Relaxed structures: MoPtTe4

In MoPtTe4, one Mo atom in 4 was replaced by Sc, Fe or Nb. All runs used one cell of 24 atoms, in which the atoms and the lattice relaxed.

MoPtTe4 (P-6m2), relaxed in rVV10:
{"group": "P-6m2", "cell": {"a": 3.717, "c": 13.523}, "sites": [["Mo", "1c", "1/3", "2/3", 0], ["Pt", "1b", 0, 0, 0.5], ["Te", "2g", 0, 0, 0.1318], ["Te", "2h", "1/3", "2/3", 0.3727]]}

Sc substituting for Mo in MoPtTe4 (P-6m2), 1 in 4, relaxed in rVV10:
{"group": "P-6m2", "cell": {"a": 7.634, "c": 13.001}, "sites": [["Mo", "3j", 0.5039, 0.0078, 0], ["Pt", "1d", "1/3", "2/3", 0.5], ["Pt", "3k", 0.3371, 0.1686, 0.5], ["Sc", "1a", 0, 0, 0], ["Te", "2g", 0, 0, 0.3757], ["Te", "2h", "1/3", "2/3", 0.1296], ["Te", "6n", 0.0021, 0.5011, 0.3722], ["Te", "6n", 0.3429, 0.1715, 0.1376]]}

Fe substituting for Mo in MoPtTe4 (P-6m2), 1 in 4, spin-polarized, relaxed in rVV10:
{"group": "P-6m2", "cell": {"a": 7.516, "c": 13.17}, "sites": [["Fe", "1a", 0, 0, 0], ["Mo", "3j", 0.0063, 0.5032, 0], ["Pt", "1d", "1/3", "2/3", 0.5], ["Pt", "3k", 0.3356, 0.1678, 0.5], ["Te", "2g", 0, 0, 0.3731], ["Te", "2h", "1/3", "2/3", 0.1357], ["Te", "6n", 0.3257, 0.1628, 0.1286], ["Te", "6n", 0.5003, 0.0007, 0.3707]]}

Nb substituting for Mo in MoPtTe4 (P-6m2), 1 in 4, relaxed in rVV10:
{"group": "P-6m2", "cell": {"a": 7.512, "c": 13.294}, "sites": [["Mo", "3j", 0.5014, 0.0029, 0], ["Nb", "1a", 0, 0, 0], ["Pt", "1d", "1/3", "2/3", 0.5], ["Pt", "3k", 0.3339, 0.1669, 0.5], ["Te", "2g", 0, 0, 0.3732], ["Te", "2h", "1/3", "2/3", 0.1308], ["Te", "6n", 0.0019, 0.501, 0.3728], ["Te", "6n", 0.3377, 0.1689, 0.1345]]}
